Relaxed structures: Ru2FeSn

Films of Ru2FeSn with (110) faces were cut to different thicknesses. Each has the bulk's composition, and bare surfaces. The in-plane lattice was held at the bulk's, and all atoms relaxed.

The (110) surface of Ru2FeSn (Fm-3m), 4.3 Å film, spin-polarized, relaxed in PBEsol (VASP):
8
Lattice="4.3474 0 0 0 6.1481 0 0 0 15.1741" pbc="T T F"
Sn 2.174 0 6.11
Ru 0 1.689 6.697
Fe 2.174 3.074 6.729
Ru 0 4.459 6.697
Fe 0 0 8.445
Ru 2.174 1.385 8.477
Ru 2.174 4.763 8.477
Sn 0 3.074 9.064

The (110) surface of Ru2FeSn (Fm-3m), 6.5 Å film, spin-polarized, relaxed in PBEsol (VASP):
12
Lattice="4.3474 0 0 0 6.1481 0 0 0 17.3483" pbc="T T F"
Sn 2.174 0 6.219
Ru 0 1.524 6.645
Ru 0 4.624 6.645
Fe 2.174 3.074 6.672
Fe 0 0 8.674
Ru 2.174 1.432 8.674
Sn 0 3.074 8.674
Ru 2.174 4.716 8.674
Ru 0 1.524 10.703
Fe 2.174 3.074 10.676
Ru 0 4.624 10.703
Sn 2.174 0 11.129

The (110) surface of Ru2FeSn (Fm-3m), 8.7 Å film, spin-polarized, relaxed in PBEsol (VASP):
16
Lattice="4.3474 0 0 0 6.1481 0 0 0 19.5224" pbc="T T F"
Sn 2.174 0 6.222
Fe 2.174 3.074 6.591
Ru 0 1.57 6.653
Ru 0 4.578 6.653
Fe 0 0 8.63
Ru 2.174 1.516 8.598
Ru 2.174 4.632 8.598
Sn 0 3.074 8.782
Sn 2.174 0 10.741
Ru 0 1.558 10.924
Fe 2.174 3.074 10.892
Ru 0 4.59 10.924
Fe 0 0 12.931
Ru 2.174 1.504 12.87
Ru 2.174 4.644 12.87
Sn 0 3.074 13.3
